Relaxed structures: Cu2ZnGeTe4

In Cu2ZnGeTe4, one Ge atom in 4 was replaced by Sc or Ta. All runs used one cell of 32 atoms, in which the atoms and the lattice relaxed.

Cu2ZnGeTe4 (I-42m), relaxed in vdW-DF3-opt2 (Quantum ESPRESSO):
{"group": "I-42m", "cell": {"a": 6.058, "c": 11.959}, "sites": [["Cu", "4d", 0, 0.5, 0.25], ["Ge", "2b", 0, 0, 0.5], ["Te", "8i", 0.2495, 0.2495, 0.1334], ["Zn", "2a", 0, 0, 0]]}

Cu2ZnGeTe4 (I-42m), relaxed in PBE0 (our DFT code):
{"group": "I-42m", "cell": {"a": 6.038, "c": 12.039}, "sites": [["Cu", "4d", 0, 0.5, 0.25], ["Ge", "2b", 0, 0, 0.5], ["Te", "8i", 0.2451, 0.2451, 0.6304], ["Zn", "2a", 0, 0, 0]]}

Sc substituting for Ge in Cu2ZnGeTe4 (I-42m), 1 in 4, relaxed in r2SCAN (our DFT code):
{"group": "I-4m2", "cell": {"a": 8.537, "c": 24.183}, "sites": [["Cu", "16j", 0.2448, 0.2457, 0.8738], ["Ge", "2a", 0, 0, 0], ["Ge", "2c", 0, 0.5, 0.25], ["Ge", "2d", 0, 0.5, 0.75], ["Sc", "2b", 0, 0, 0.5], ["Te", "8i", 0, 0.2454, 0.813], ["Te", "8i", 0, 0.249, 0.0655], ["Te", "8i", 0, 0.2553, 0.3179], ["Te", "8i", 0, 0.2579, 0.5696], ["Zn", "4e", 0, 0, 0.2546], ["Zn", "4f", 0, 0.5, 0.5029]]}

Sc substituting for Ge in Cu2ZnGeTe4 (I-42m), 1 in 4, relaxed in PBEsol (our DFT code):
{"group": "I-4m2", "cell": {"a": 8.473, "c": 23.948}, "sites": [["Cu", "16j", 0.2446, 0.246, 0.8739], ["Ge", "2a", 0, 0, 0], ["Ge", "2c", 0, 0.5, 0.25], ["Ge", "2d", 0, 0.5, 0.75], ["Sc", "2b", 0, 0, 0.5], ["Te", "8i", 0, 0.2434, 0.8136], ["Te", "8i", 0, 0.2504, 0.0662], ["Te", "8i", 0, 0.2539, 0.3187], ["Te", "8i", 0, 0.2584, 0.5699], ["Zn", "4e", 0, 0, 0.2548], ["Zn", "4f", 0, 0.5, 0.5024]]}

Sc substituting for Ge in Cu2ZnGeTe4 (I-42m), 1 in 4, relaxed in vdW-DF3-opt2 (Quantum ESPRESSO):
{"group": "I-4m2", "cell": {"a": 8.556, "c": 24.196}, "sites": [["Cu", "16j", 0.2447, 0.2462, 0.874], ["Ge", "2a", 0, 0, 0], ["Ge", "2c", 0, 0.5, 0.25], ["Ge", "2d", 0, 0.5, 0.75], ["Sc", "2b", 0, 0, 0.5], ["Te", "8i", 0, 0.2433, 0.8135], ["Te", "8i", 0, 0.2505, 0.066], ["Te", "8i", 0, 0.2534, 0.3185], ["Te", "8i", 0, 0.2576, 0.5693], ["Zn", "4e", 0, 0, 0.2547], ["Zn", "4f", 0, 0.5, 0.5023]]}

Sc substituting for Ge in Cu2ZnGeTe4 (I-42m), 1 in 4, relaxed in r2SCAN+D3(BJ) (our DFT code):
{"group": "I-4m2", "cell": {"a": 8.48, "c": 24.038}, "sites": [["Cu", "16j", 0.2445, 0.2455, 0.8738], ["Ge", "2a", 0, 0, 0], ["Ge", "2c", 0, 0.5, 0.25], ["Ge", "2d", 0, 0.5, 0.75], ["Sc", "2b", 0, 0, 0.5], ["Te", "8i", 0, 0.2448, 0.8129], ["Te", "8i", 0, 0.2494, 0.0655], ["Te", "8i", 0, 0.2552, 0.3181], ["Te", "8i", 0, 0.2581, 0.5697], ["Zn", "4e", 0, 0, 0.2549], ["Zn", "4f", 0, 0.5, 0.5028]]}

Sc substituting for Ge in Cu2ZnGeTe4 (I-42m), 1 in 4, relaxed in HSE06 (our DFT code):
{"group": "I-4m2", "cell": {"a": 8.551, "c": 24.393}, "sites": [["Cu", "16j", 0.2438, 0.2455, 0.8739], ["Ge", "2a", 0, 0, 0], ["Ge", "2c", 0, 0.5, 0.25], ["Ge", "2d", 0, 0.5, 0.75], ["Sc", "2b", 0, 0, 0.5], ["Te", "8i", 0, 0.2467, 0.0644], ["Te", "8i", 0, 0.2475, 0.8118], ["Te", "8i", 0, 0.2562, 0.5694], ["Te", "8i", 0, 0.2584, 0.3172], ["Zn", "4e", 0, 0, 0.2552], ["Zn", "4f", 0, 0.5, 0.5036]]}

Ta substituting for Ge in Cu2ZnGeTe4 (I-42m), 1 in 4, spin-polarized, relaxed in r2SCAN (our DFT code):
{"group": "I-4m2", "cell": {"a": 8.566, "c": 23.935}, "sites": [["Cu", "16j", 0.2469, 0.2489, 0.1261], ["Ge", "2a", 0, 0, 0], ["Ge", "2c", 0, 0.5, 0.25], ["Ge", "2d", 0, 0.5, 0.75], ["Ta", "2b", 0, 0, 0.5], ["Te", "8i", 0, 0.2484, 0.0661], ["Te", "8i", 0, 0.2499, 0.5657], ["Te", "8i", 0, 0.2502, 0.8157], ["Te", "8i", 0, 0.2504, 0.3164], ["Zn", "4e", 0, 0, 0.2505], ["Zn", "4f", 0, 0.5, 0.0003]]}

Ta substituting for Ge in Cu2ZnGeTe4 (I-42m), 1 in 4, spin-polarized, relaxed in PBEsol (our DFT code):
{"group": "I-4m2", "cell": {"a": 8.507, "c": 23.688}, "sites": [["Cu", "16j", 0.247, 0.2497, 0.126], ["Ge", "2a", 0, 0, 0], ["Ge", "2c", 0, 0.5, 0.25], ["Ge", "2d", 0, 0.5, 0.75], ["Ta", "2b", 0, 0, 0.5], ["Te", "8i", 0, 0.2479, 0.3166], ["Te", "8i", 0, 0.2488, 0.5664], ["Te", "8i", 0, 0.2495, 0.8169], ["Te", "8i", 0, 0.2508, 0.0667], ["Zn", "4e", 0, 0, 0.2498], ["Zn", "4f", 0, 0.5, 0.0004]]}

Ta substituting for Ge in Cu2ZnGeTe4 (I-42m), 1 in 4, spin-polarized, relaxed in r2SCAN+D3(BJ) (our DFT code):
{"group": "I-4m2", "cell": {"a": 8.513, "c": 23.772}, "sites": [["Cu", "16j", 0.247, 0.2487, 0.126], ["Ge", "2a", 0, 0, 0], ["Ge", "2c", 0, 0.5, 0.25], ["Ge", "2d", 0, 0.5, 0.75], ["Ta", "2b", 0, 0, 0.5], ["Te", "8i", 0, 0.2487, 0.0661], ["Te", "8i", 0, 0.2498, 0.8157], ["Te", "8i", 0, 0.2503, 0.3165], ["Te", "8i", 0, 0.2506, 0.566], ["Zn", "4e", 0, 0, 0.2506], ["Zn", "4f", 0, 0.5, 0.0003]]}
